Relaxed structures: ZnInAlO4

In ZnInAlO4, a fraction x of the In atoms was replaced by Ga. Every composition used one cell of 14 atoms with 2 of these sites, and the atoms and the lattice relaxed.

ZnInAlO4 (Imma), relaxed in LDA (CP2K):
{"group": "Imma", "cell": {"a": 5.862, "b": 6.072, "c": 8.523}, "sites": [["Al", "4d", 0.25, 0.25, 0.75], ["In", "4b", 0, 0, 0.5], ["O", "8h", 0, 0.0347, 0.7511], ["O", "8i", 0.2491, 0.25, 0.5274], ["Zn", "4e", 0, 0.25, 0.1242]]}

Zn2InGaAl2O8 (C2/m), relaxed in LDA (CP2K):
{"group": "C2/m", "cell": {"a": 10.097, "b": 5.776, "c": 5.955, "beta": 124.27}, "sites": [["Al", "4e", 0.25, 0.25, 0], ["Ga", "2a", 0, 0, 0], ["In", "2c", 0, 0, 0.5], ["O", "4i", 0.2426, 0, 0.215], ["O", "4i", 0.248, 0.5, 0.209], ["O", "8j", 0.0226, 0.2392, 0.7881], ["Zn", "4i", 0.1258, 0.5, 0.3745]]}
